Relaxed structures: NbW2MoSe8

In NbW2MoSe8, one Se atom in 24 (site 3 of 4) was replaced by P, As or Br. All runs used one cell of 36 atoms, in which the atoms and the lattice relaxed.

P substituting for Se (site 3 of 4) in NbW2MoSe8 (P-6m2), 1 in 24, relaxed in PBE+D3(BJ) (VASP):
{"group": "P31m", "cell": {"a": 5.739, "c": 25.204}, "sites": [["Mo", "1a", 0, 0, 0.4988], ["Mo", "2b", "1/3", "2/3", 0.4989], ["Nb", "1a", 0, 0, 0.0011], ["Nb", "2b", "1/3", "2/3", 0.002], ["P", "1a", 0, 0, 0.1875], ["Se", "1a", 0, 0, 0.3158], ["Se", "1a", 0, 0, 0.6841], ["Se", "1a", 0, 0, 0.8169], ["Se", "2b", "1/3", "2/3", 0.1824], ["Se", "2b", "1/3", "2/3", 0.3142], ["Se", "2b", "1/3", "2/3", 0.6841], ["Se", "2b", "1/3", "2/3", 0.8169], ["Se", "3c", 0, 0.331, 0.0701], ["Se", "3c", 0, 0.3333, 0.5648], ["Se", "3c", 0, 0.3335, 0.4329], ["Se", "3c", 0, 0.3341, 0.9334], ["W", "3c", 0, 0.3278, 0.248], ["W", "3c", 0, 0.3333, 0.7505]]}

As substituting for Se (site 3 of 4) in NbW2MoSe8 (P-6m2), 1 in 24, relaxed in PBE+D3(BJ) (VASP):
{"group": "P31m", "cell": {"a": 5.744, "c": 25.233}, "sites": [["As", "1a", 0, 0, 0.1822], ["Mo", "1a", 0, 0, 0.4989], ["Mo", "2b", "1/3", "2/3", 0.4989], ["Nb", "1a", 0, 0, 0.0008], ["Nb", "2b", "1/3", "2/3", 0.0016], ["Se", "1a", 0, 0, 0.3157], ["Se", "1a", 0, 0, 0.6841], ["Se", "1a", 0, 0, 0.8166], ["Se", "2b", "1/3", "2/3", 0.1836], ["Se", "2b", "1/3", "2/3", 0.3157], ["Se", "2b", "1/3", "2/3", 0.6841], ["Se", "2b", "1/3", "2/3", 0.8166], ["Se", "3c", 0, 0.3314, 0.0696], ["Se", "3c", 0, 0.3333, 0.4331], ["Se", "3c", 0, 0.3333, 0.5648], ["Se", "3c", 0, 0.334, 0.9331], ["W", "3c", 0, 0.3316, 0.2493], ["W", "3c", 0, 0.3333, 0.7504]]}

Br substituting for Se (site 3 of 4) in NbW2MoSe8 (P-6m2), 1 in 24, relaxed in PBE+D3(BJ) (VASP):
{"group": "P31m", "cell": {"a": 5.737, "c": 25.273}, "sites": [["Br", "1a", 0, 0, 0.1806], ["Mo", "1a", 0, 0, 0.4999], ["Mo", "2b", "1/3", "2/3", 0.4998], ["Nb", "1a", 0, 0, 0.001], ["Nb", "2b", "1/3", "2/3", 0.001], ["Se", "1a", 0, 0, 0.313], ["Se", "1a", 0, 0, 0.6844], ["Se", "1a", 0, 0, 0.817], ["Se", "2b", "1/3", "2/3", 0.181], ["Se", "2b", "1/3", "2/3", 0.3163], ["Se", "2b", "1/3", "2/3", 0.6844], ["Se", "2b", "1/3", "2/3", 0.817], ["Se", "3c", 0, 0.333, 0.4341], ["Se", "3c", 0, 0.3333, 0.9331], ["Se", "3c", 0, 0.3335, 0.5658], ["Se", "3c", 0, 0.3336, 0.0691], ["W", "3c", 0, 0.3334, 0.7507], ["W", "3c", 0, 0.3455, 0.249]]}
